Computed properties of La4Sb3Bi (I4/mmm)

The starting structure is a calculated one from the Alexandria database (agm006024991).

The geometry is from r2SCAN (VASP, 450 eV cutoff) under symmetry constraints. Values from PBEsol (VASP) and the machine-learned potential MACE-MPA-0 follow a separate relaxation.

Computing times, on virtual CPUs of a shared Intel Xeon server
Method | k-points | One run
r2SCAN (VASP) | 8×8×8 | 2.8 min on 12 CPUs
PBEsol (VASP) | 8×8×8 | 3.3 min on 4 CPUs
MGGAC (VASP) | 8×8×8 | 3.3 min on 6 CPUs
HSE06 (VASP) | 6×6×6 | 26 min on 16 CPUs
MACE-MPA-0 | n/a | under 1 s on 1 CPU
One run is the wall time to compute the 8-atom cell from scratch, at fixed geometry with those k-points, plus any analysis of its bands, orbitals and charges, which differs between methods. HSE06 (VASP) takes its exact exchange from every second k-point along each axis.

The density of states is a broadened average over interpolated bands, and can be 20% or more from the value at the Fermi level itself. The k-mesh alone can make changes of about 3% in the density of states, so its trend here is hardly resolved. A review of the runs doubts the density of states, as the average over energy may be far from the value at the Fermi level itself, and can even change the other way.

The crystal is tetragonal (I4/mmm). Its primitive cell in POSCAR format:
La4Sb3Bi
1.0
-3.2923 3.2923 6.5846
3.2923 -3.2923 6.5846
3.2923 3.2923 -6.5846
Sb La Bi
3 4 1
Direct
0.5 0.5 0
0.75 0.25 0.5
0.25 0.75 0.5
0.5 0 0.5
0 0.5 0.5
0.2521 0.2521 0
0.7479 0.7479 0
0 0 0

At 0 K, MACE-MPA-0 finds no imaginary vibration in a supercell of 64 atoms.

Method | Formation energy (eV/atom) | Volume per atom (Å³) | Bulk modulus (GPa) | Density of states within 0.4 eV of E_F (states/eV per atom)
r2SCAN | −1.485 | 35.69 | n/a | 0.12
PBEsol | −1.205 | 33.96 | n/a | 0.21
MACE-MPA-0 | −1.228 | 35.77 | 49 | n/a

It has no band gap in r2SCAN, and the states at the Fermi level are mainly La d and Sb p. It has none in HSE06 either.